Relaxed structures from a DFT study of a vacancy on P's site in InP (F-43m)

They can include metastable forms, forms that only their symmetry keeps from distorting, and reference structures, such as a clean host or a free molecule. Many lattices were held, and may come from another functional.

A supercell with the defect (32 In and 31 P atoms, charge +1), relaxed in r2SCAN:
63
Lattice="0 11.8937 0 -11.8937 0 0 0 0 11.8937" pbc="T T T"
In -11.872 5.983 0.022
In -2.935 8.947 -0.001
In -5.934 11.859 0.027
In -11.582 0.084 0.312
P -4.46 1.479 1.487
P -7.413 4.473 1.515
P -1.507 4.473 1.459
P -10.407 7.472 1.487
P -4.46 7.47 1.487
P -7.486 10.431 1.482
P -1.434 10.431 1.491
In -9.232 0.084 2.661
In -2.986 11.86 2.946
In -5.971 2.913 2.992
In -8.942 5.983 2.952
In -3.02 5.954 2.986
In -5.986 8.947 2.975
In -0.036 8.907 3.01
In -0.231 3.169 3.204
P -7.579 1.407 4.315
P -10.411 10.431 4.407
P -1.519 1.433 4.493
P -4.483 4.427 4.457
P -10.379 4.473 4.481
P -7.439 7.424 4.456
P -1.51 7.404 4.483
P -4.47 10.403 4.457
In -6.014 -0.001 5.879
In -8.901 2.913 5.923
In -5.95 5.937 5.943
In -8.919 8.947 5.908
In -3.007 2.965 5.98
In -0.013 5.954 5.993
In -2.986 8.921 5.96
In -11.866 11.86 5.96
P -4.46 1.427 7.433
P -10.407 1.48 7.434
P -7.436 4.427 7.41
P -4.46 7.416 7.433
P -10.407 7.47 7.434
P -7.436 10.403 7.424
P -1.484 10.403 7.443
P -1.484 4.427 7.457
In -0.019 2.913 8.945
In -5.913 2.965 8.887
In -2.97 5.937 8.924
In -8.907 5.954 8.874
In -5.934 8.921 8.907
In -8.948 11.86 8.908
In -2.906 -0.001 8.987
In -0.001 8.947 8.96
P -7.401 1.434 10.375
P -4.437 4.427 10.41
P -10.435 4.473 10.387
P -7.41 7.404 10.384
P -1.482 7.424 10.412
P -4.45 10.403 10.41
P -10.403 10.431 10.46
P -1.342 1.407 10.552
In -8.69 3.169 11.664
In -2.949 2.913 11.875
In -5.901 5.954 11.881
In -8.883 8.906 11.857

A supercell with the defect (108 In and 107 P atoms, charge +1), relaxed in r2SCAN:
215
Lattice="0 17.8406 0 -17.8406 0 0 0 0 17.8406" pbc="T T T"
In -5.952 -0.001 0.004
In -8.915 2.975 0.004
In -2.956 2.99 0.048
In -5.932 5.946 0.011
In -0.017 5.93 0.048
In -14.866 8.926 0.004
In -8.912 8.929 0.002
In -2.972 8.906 0.011
In -11.895 11.908 0.011
In -5.956 11.885 0.002
In -0.001 11.888 0.004
In -14.85 14.884 0.048
In -8.935 14.868 0.011
In -11.911 17.824 0.048
P -10.407 1.491 1.488
P -4.461 1.483 1.488
P -1.329 4.302 1.545
P -13.348 4.492 1.53
P -7.43 4.459 1.488
P -16.35 7.434 1.488
P -10.397 7.443 1.497
P -4.408 7.382 1.508
P -13.381 10.411 1.488
P -7.434 10.407 1.503
P -1.486 10.403 1.488
P -16.358 13.38 1.488
P -10.459 13.432 1.508
P -4.47 13.371 1.497
P -1.519 16.322 1.53
P -7.438 16.355 1.488
P -13.538 16.512 1.545
In -15.182 0.315 2.869
In -17.525 2.658 2.869
In -8.919 0.004 2.976
In -2.985 0.026 3.005
In -11.882 2.948 3.005
In -5.948 2.969 2.976
In -8.915 5.942 2.977
In -2.884 5.858 2.968
In -14.893 5.958 3.005
In -17.837 8.921 2.976
In -11.898 8.926 2.977
In -5.923 8.896 2.97
In -14.871 11.893 2.976
In -8.944 11.918 2.97
In -2.969 11.888 2.977
In -17.815 14.856 3.005
In -5.953 14.872 2.977
In -11.983 14.956 2.968
P -13.442 1.49 4.424
P -1.425 1.483 4.424
P -16.35 4.399 4.424
P -16.357 16.415 4.424
P -7.434 1.487 4.463
P -4.442 4.446 4.45
P -10.407 4.463 4.464
P -13.378 7.434 4.464
P -7.427 7.43 4.458
P -1.472 7.415 4.45
P -16.354 10.407 4.463
P -10.411 10.414 4.458
P -4.457 10.4 4.458
P -13.395 13.399 4.45
P -7.44 13.384 4.458
P -1.49 13.38 4.464
P -10.425 16.368 4.45
P -4.46 16.351 4.464
In -11.934 0.007 5.916
In -5.947 0 5.95
In -8.92 2.974 5.95
In -2.934 2.967 5.916
In -17.834 5.907 5.916
In -5.932 5.941 5.937
In -14.867 8.921 5.95
In -8.916 8.925 5.941
In -2.967 8.906 5.937
In -11.9 11.908 5.937
In -5.952 11.889 5.941
In 0 11.893 5.95
In -14.874 14.907 5.916
In -8.935 14.873 5.937
In -14.844 2.997 5.963
In -11.889 5.952 5.955
In -2.978 14.862 5.955
In -0.023 17.817 5.963
P -16.354 1.487 7.419
P -10.428 1.485 7.411
P -4.439 1.488 7.411
P -7.425 4.46 7.427
P -1.478 4.452 7.428
P -16.356 7.412 7.411
P -10.4 7.441 7.433
P -4.456 7.429 7.429
P -13.381 10.416 7.427
P -7.434 10.407 7.433
P -1.486 10.399 7.427
P -16.352 13.402 7.411
P -10.411 13.385 7.429
P -4.467 13.374 7.433
P -13.389 16.362 7.428
P -7.442 16.354 7.427
P -13.367 4.473 7.453
P -1.5 16.341 7.453
In -14.876 0.009 8.912
In -8.934 0.004 8.905
In -17.832 2.965 8.912
In -11.881 2.975 8.923
In -5.933 2.97 8.905
In -2.968 5.941 8.911
In -14.865 5.96 8.923
In -8.91 5.95 8.915
In -17.837 8.907 8.905
In -11.891 8.93 8.915
In -5.944 8.918 8.916
In -14.871 11.907 8.905
In -8.923 11.897 8.916
In -2.977 11.884 8.915
In -11.899 14.873 8.911
In -5.957 14.864 8.915
In -0.002 14.854 8.923
In -2.986 17.839 8.923
P -13.377 1.486 10.4
P -7.434 1.487 10.392
P -1.49 1.488 10.4
P -16.355 4.464 10.4
P -10.395 4.463 10.409
P -4.457 4.459 10.402
P -13.377 7.445 10.409
P -7.429 7.434 10.409
P -1.485 7.431 10.402
P -16.354 10.407 10.392
P -10.407 10.412 10.409
P -4.46 10.402 10.409
P -13.382 13.383 10.402
P -7.438 13.38 10.409
P -1.49 13.369 10.409
P -16.353 16.35 10.4
P -10.41 16.355 10.402
P -4.472 16.351 10.409
In -11.895 0 11.886
In -14.855 2.986 11.87
In -8.905 2.978 11.892
In -2.972 2.974 11.886
In -5.941 5.946 11.893
In 0 5.945 11.886
In -11.882 5.959 11.887
In -14.862 8.936 11.892
In -8.916 8.924 11.892
In -2.972 8.915 11.893
In -11.895 11.899 11.893
In -5.951 11.89 11.892
In -0.005 11.878 11.892
In -14.867 14.869 11.886
In -8.926 14.868 11.893
In -2.985 14.855 11.887
In -5.963 17.836 11.892
In -0.012 17.828 11.87
P -16.354 1.487 13.341
P -10.401 1.482 13.374
P -4.466 1.491 13.374
P -13.376 4.464 13.373
P -7.421 4.459 13.389
P -1.488 4.461 13.381
P -16.358 7.44 13.374
P -10.402 7.439 13.385
P -4.455 7.428 13.385
P -13.382 10.419 13.389
P -7.434 10.407 13.386
P -1.485 10.395 13.389
P -16.349 13.375 13.374
P -10.412 13.386 13.385
P -4.466 13.375 13.385
P -1.491 16.35 13.373
P -13.379 16.353 13.381
P -7.446 16.355 13.389
In -14.88 0.013 14.823
In -17.827 2.96 14.823
In -11.87 2.989 14.844
In -14.852 5.971 14.844
In -0.015 14.843 14.844
In -2.997 17.825 14.844
In -8.93 0 14.882
In -5.937 2.973 14.882
In -2.972 5.945 14.878
In -8.909 5.953 14.867
In -11.887 8.932 14.867
In -5.944 8.918 14.869
In 0 8.911 14.882
In -14.867 11.903 14.882
In -8.923 11.896 14.869
In -2.98 11.882 14.867
In -11.895 14.869 14.878
In -5.958 14.861 14.867
P -13.368 1.459 16.338
P -1.499 1.514 16.338
P -16.381 4.472 16.338
P -16.327 16.342 16.338
P -7.434 1.487 16.358
P -10.402 4.462 16.354
P -4.44 4.451 16.373
P -13.379 7.439 16.354
P -7.424 7.432 16.365
P -1.478 7.414 16.373
P -16.354 10.407 16.358
P -10.409 10.416 16.365
P -4.458 10.398 16.365
P -13.39 13.401 16.373
P -7.443 13.382 16.365
P -1.488 13.375 16.354
P -10.427 16.363 16.373
P -4.465 16.352 16.354
In -14.651 3.189 17.655
In -0.216 17.625 17.655
In -11.864 5.977 17.831
In -3.003 14.837 17.831

A supercell with the defect (32 In and 31 P atoms, charge +1), relaxed in HSE06 with r2SCAN's correction to the forces for the k-mesh:
63
Lattice="0 11.8446 0 -11.8446 0 0 0 0 11.8446" pbc="T T T"
In -8.863 8.903 0.05
In -5.944 11.823 0.05
In -2.936 2.975 0.051
In -0.016 5.895 0.05
P -4.437 1.478 1.477
P -1.332 4.295 1.546
P -7.365 4.473 1.519
P -10.359 7.4 1.477
P -4.437 7.401 1.528
P -1.509 10.329 1.521
P -7.543 10.507 1.546
In -9.184 0.3 2.883
In -11.538 2.654 2.883
In -2.972 0.022 2.985
In -5.906 2.933 2.984
In -8.905 5.932 2.984
In -2.891 5.852 2.952
In -11.815 8.866 2.984
In -5.986 8.946 2.951
P -7.448 1.488 4.409
P -1.429 1.473 4.41
P -10.354 4.392 4.409
P -4.428 4.439 4.435
P -7.401 7.412 4.434
P -1.474 7.392 4.434
P -10.368 10.412 4.41
P -4.449 10.365 4.434
In -8.847 2.995 5.926
In -2.923 2.96 5.889
In -5.907 5.933 5.913
In 0.001 5.883 5.889
In -8.88 8.917 5.887
In -2.972 8.869 5.912
In -5.957 11.842 5.887
In -0.034 11.807 5.927
P -10.359 1.479 7.355
P -4.437 1.479 7.357
P -1.471 4.435 7.402
P -7.376 4.463 7.42
P -10.359 7.401 7.357
P -4.437 7.402 7.41
P -1.499 10.34 7.421
P -7.403 10.368 7.4
In -8.901 0.018 8.839
In -11.819 2.936 8.839
In -5.874 2.971 8.865
In -2.955 5.915 8.884
In -8.867 5.965 8.865
In -0.009 8.834 8.865
In -5.923 8.884 8.883
In -3.003 11.829 8.866
P -7.378 1.452 10.339
P -1.496 1.507 10.34
P -10.386 4.461 10.339
P -10.332 10.342 10.339
P -4.415 4.437 10.385
P -7.401 7.424 10.384
P -1.473 7.379 10.385
P -4.46 10.366 10.385
In -8.644 3.194 11.633
In -0.237 11.601 11.629
In -5.885 5.954 11.842
In -2.994 8.846 11.843

A supercell with the defect (32 In and 31 P atoms, charge +1), relaxed in PBEsol with r2SCAN's correction to the forces for the k-mesh:
63
Lattice="0 11.8636 0 -11.8636 0 0 0 0 11.8636" pbc="T T T"
In -2.941 2.986 0.051
In -0.023 5.905 0.051
In -8.877 8.922 0.051
In -5.958 11.841 0.051
P -4.448 1.484 1.476
P -7.38 4.484 1.529
P -10.38 7.416 1.476
P -4.448 7.416 1.532
P -1.516 10.348 1.529
P -1.333 4.301 1.556
P -7.562 10.53 1.556
In -9.214 0.315 2.86
In -11.549 2.649 2.86
In -2.979 0.029 2.99
In -5.921 2.935 2.99
In -8.928 5.943 2.99
In -2.899 5.863 2.956
In -11.835 8.884 2.99
In -6.001 8.965 2.956
P -7.471 1.482 4.409
P -1.425 1.485 4.409
P -10.381 4.393 4.409
P -4.439 4.447 4.441
P -7.416 7.425 4.441
P -1.479 7.407 4.441
P -10.378 10.439 4.409
P -4.457 10.384 4.441
In -8.862 3.002 5.932
In -2.928 2.967 5.896
In -5.921 5.942 5.922
In -0.003 5.892 5.896
In -8.897 8.936 5.896
In -2.979 8.885 5.922
In -0.038 11.826 5.932
In -5.972 11.861 5.896
P -10.38 1.484 7.358
P -4.448 1.484 7.367
P -1.477 4.445 7.414
P -7.392 4.472 7.433
P -10.38 7.416 7.367
P -4.448 7.416 7.42
P -7.419 10.387 7.414
P -1.504 10.36 7.433
In -8.923 0.023 8.853
In -11.841 2.941 8.853
In -5.891 2.976 8.884
In -2.964 5.928 8.898
In -8.887 5.973 8.884
In -5.935 8.899 8.898
In -0.012 8.855 8.884
In -3.009 11.851 8.884
P -7.395 1.453 10.358
P -1.501 1.515 10.358
P -4.425 4.447 10.402
P -10.41 4.469 10.358
P -7.417 7.439 10.402
P -1.479 7.393 10.402
P -10.349 10.363 10.358
P -4.471 10.385 10.402
In -8.682 3.181 11.676
In -0.217 11.646 11.676
In -5.901 5.963 11.861
In -2.999 8.865 11.861
